Relaxed structures: GeTiO4

Biaxial strain was applied to GeTiO4 in the (001) plane. Positive strain is tensile. Indices refer to the conventional cell of the ordered crystal (F-43m). The atoms and the rest of the lattice relaxed, so that the only stress is the imposed one.

GeTiO4 (F-43m), -1.5% biaxial strain in the (001) plane, relaxed in PBE (VASP):
{"group": "I-4m2", "cell": {"a": 5.725, "c": 8.405}, "sites": [["Ge", "2c", 0, 0.5, 0.25], ["O", "8i", 0, 0.254, 0.3729], ["Ti", "2b", 0, 0, 0.5]]}

GeTiO4 (F-43m), -1.5% biaxial strain in the (001) plane, relaxed in r2SCAN (VASP):
{"group": "I-4m2", "cell": {"a": 5.709, "c": 8.387}, "sites": [["Ge", "2c", 0, 0.5, 0.25], ["O", "8i", 0, 0.2536, 0.3731], ["Ti", "2b", 0, 0, 0.5]]}

GeTiO4 (F-43m), -3% biaxial strain in the (001) plane, relaxed in PBE (VASP):
{"group": "I-4m2", "cell": {"a": 5.638, "c": 8.588}, "sites": [["Ge", "2c", 0, 0.5, 0.25], ["O", "8i", 0, 0.2539, 0.3729], ["Ti", "2b", 0, 0, 0.5]]}

GeTiO4 (F-43m), -3% biaxial strain in the (001) plane, relaxed in r2SCAN (VASP):
{"group": "I-4m2", "cell": {"a": 5.622, "c": 8.572}, "sites": [["Ge", "2c", 0, 0.5, 0.25], ["O", "8i", 0, 0.2535, 0.3731], ["Ti", "2b", 0, 0, 0.5]]}

GeTiO4 (F-43m), -4.5% biaxial strain in the (001) plane, relaxed in PBE (VASP):
{"group": "I-4m2", "cell": {"a": 5.551, "c": 8.767}, "sites": [["Ge", "2c", 0, 0.5, 0.25], ["O", "8i", 0, 0.2538, 0.3728], ["Ti", "2b", 0, 0, 0.5]]}

GeTiO4 (F-43m), -4.5% biaxial strain in the (001) plane, relaxed in r2SCAN (VASP):
{"group": "I-4m2", "cell": {"a": 5.535, "c": 8.754}, "sites": [["Ge", "2c", 0, 0.5, 0.25], ["O", "8i", 0, 0.2533, 0.373], ["Ti", "2b", 0, 0, 0.5]]}

GeTiO4 (F-43m), -4.5% biaxial strain in the (001) plane, other dimensions held, relaxed in PBE (VASP):
{"group": "I-4m2", "cell": {"a": 5.551, "c": 8.22}, "sites": [["Ge", "2c", 0, 0.5, 0.25], ["O", "8i", 0, 0.2539, 0.3729], ["Ti", "2b", 0, 0, 0.5]]}

GeTiO4 (F-43m), -4.5% biaxial strain in the (001) plane, other dimensions held, relaxed in r2SCAN (VASP):
{"group": "I-4m2", "cell": {"a": 5.535, "c": 8.197}, "sites": [["Ge", "2c", 0, 0.5, 0.25], ["O", "8i", 0, 0.2532, 0.3732], ["Ti", "2b", 0, 0, 0.5]]}
